Relaxed structures: SnSSe

In SnSSe, one S atom in 8 (site 2 of 2) was replaced by P, Cl or As. All runs used one cell of 24 atoms, in which the atoms and the lattice relaxed.

P substituting for S (site 2 of 2) in SnSSe (P3m1), 1 in 8, spin-polarized, relaxed in PBE+D3(BJ) (GPAW):
{"group": "P3m1", "cell": {"a": 7.555, "c": 11.353}, "sites": [["P", "1a", 0, 0, 0.5115], ["S", "1b", "1/3", "2/3", 0.2573], ["S", "3d", 0.3333, 0.1667, 0.2491], ["S", "3d", 0.5031, 0.0062, 0.5042], ["Se", "1a", 0, 0, 0.013], ["Se", "1c", "2/3", "1/3", 0.7321], ["Se", "3d", 0.0022, 0.5011, 0.0131], ["Se", "3d", 0.1644, 0.3288, 0.728], ["Sn", "1b", "1/3", "2/3", 0.8689], ["Sn", "1c", "2/3", "1/3", 0.3721], ["Sn", "3d", 0.1656, 0.3312, 0.3821], ["Sn", "3d", 0.3336, 0.1668, 0.8719]]}

Cl substituting for S (site 2 of 2) in SnSSe (P3m1), 1 in 8, relaxed in PBE+D3(BJ) (GPAW):
{"group": "P3m1", "cell": {"a": 7.549, "c": 11.81}, "sites": [["Cl", "1a", 0, 0, 0.5032], ["S", "1b", "1/3", "2/3", 0.2403], ["S", "3d", 0.0044, 0.5022, 0.4968], ["S", "3d", 0.3299, 0.165, 0.2535], ["Se", "1a", 0, 0, 0.0133], ["Se", "1c", "2/3", "1/3", 0.7398], ["Se", "3d", 0.1676, 0.3353, 0.7411], ["Se", "3d", 0.5011, 0.0022, 0.014], ["Sn", "1b", "1/3", "2/3", 0.879], ["Sn", "1c", "2/3", "1/3", 0.3774], ["Sn", "3d", 0.1736, 0.3472, 0.3672], ["Sn", "3d", 0.3329, 0.1665, 0.8764]]}

As substituting for S (site 2 of 2) in SnSSe (P3m1), 1 in 8, spin-polarized, relaxed in PBE+D3(BJ) (GPAW):
{"group": "P3m1", "cell": {"a": 7.578, "c": 11.358}, "sites": [["As", "1a", 0, 0, 0.5224], ["S", "1b", "1/3", "2/3", 0.2563], ["S", "3d", 0.3333, 0.1667, 0.2493], ["S", "3d", 0.5033, 0.0066, 0.5038], ["Se", "1a", 0, 0, 0.0115], ["Se", "1c", "2/3", "1/3", 0.7313], ["Se", "3d", 0.0003, 0.5001, 0.0125], ["Se", "3d", 0.1653, 0.3306, 0.7275], ["Sn", "1b", "1/3", "2/3", 0.8717], ["Sn", "1c", "2/3", "1/3", 0.3723], ["Sn", "3d", 0.167, 0.3341, 0.3812], ["Sn", "3d", 0.3334, 0.1667, 0.8706]]}
